Relaxed structures: Zr2CS

Superlattices of Zr2CS and Zr2CSe were built with (0001) interfaces. Each has n planes of S and then n of Se, and n was varied. Each stands free: its atoms and lattice relaxed, so the two kinds of layer share one in-plane lattice. The two pure crystals are given unstrained, in the same structure.

Zr4C2SeS (P-6m2), 1 + 1 superlattice, relaxed in PBEsol (GPAW):
{"group": "P-6m2", "cell": {"a": 3.406, "c": 12.295}, "sites": [["C", "2i", "2/3", "1/3", 0.2553], ["S", "1d", "1/3", "2/3", 0.5], ["Se", "1a", 0, 0, 0], ["Zr", "2g", 0, 0, 0.3543], ["Zr", "2h", "1/3", "2/3", 0.1568]]}

Zr4C2SeS (P-6m2), 1 + 1 superlattice, relaxed in LDA (CP2K):
{"group": "P-6m2", "cell": {"a": 3.388, "c": 12.201}, "sites": [["C", "2i", "2/3", "1/3", 0.2554], ["S", "1d", "1/3", "2/3", 0.5], ["Se", "1a", 0, 0, 0], ["Zr", "2g", 0, 0, 0.3546], ["Zr", "2h", "1/3", "2/3", 0.1567]]}

Zr4C2SeS (P-3m1), 2 + 2 superlattice, relaxed in PBEsol (GPAW) (doubtful: differences from other cells or methods may come from unequal k-meshes, smearings or other settings):
{"group": "P-3m1", "cell": {"a": 3.406, "c": 24.584}, "sites": [["C", "1a", 0, 0, 0], ["C", "1b", 0, 0, 0.5], ["C", "2c", 0, 0, 0.2553], ["S", "2d", "1/3", "2/3", 0.3776], ["Se", "2d", "1/3", "2/3", 0.8724], ["Zr", "2d", "1/3", "2/3", 0.0493], ["Zr", "2d", "1/3", "2/3", 0.206], ["Zr", "2d", "1/3", "2/3", 0.5495], ["Zr", "2d", "1/3", "2/3", 0.6951]]}

Zr4C2SeS (P-3m1), 2 + 2 superlattice, relaxed in LDA (CP2K) (doubtful: differences from other cells or methods may come from unequal k-meshes, smearings or other settings):
{"group": "P-3m1", "cell": {"a": 3.388, "c": 24.403}, "sites": [["C", "1a", 0, 0, 0], ["C", "1b", 0, 0, 0.5], ["C", "2c", 0, 0, 0.2554], ["S", "2d", "1/3", "2/3", 0.3776], ["Se", "2d", "1/3", "2/3", 0.8724], ["Zr", "2d", "1/3", "2/3", 0.0494], ["Zr", "2d", "1/3", "2/3", 0.206], ["Zr", "2d", "1/3", "2/3", 0.5496], ["Zr", "2d", "1/3", "2/3", 0.695]]}

Zr2CSe (P63/mmc), relaxed in PBEsol (GPAW):
{"group": "P6_3/mmc", "cell": {"a": 3.432, "c": 12.487}, "sites": [["C", "2a", 0, 0, 0], ["Se", "2d", "1/3", "2/3", 0.75], ["Zr", "4f", "1/3", "2/3", 0.0963]]}

Zr2CSe (P63/mmc), relaxed in LDA (CP2K):
{"group": "P6_3/mmc", "cell": {"a": 3.416, "c": 12.39}, "sites": [["C", "2a", 0, 0, 0], ["Se", "2d", "1/3", "2/3", 0.75], ["Zr", "4f", "1/3", "2/3", 0.0964]]}
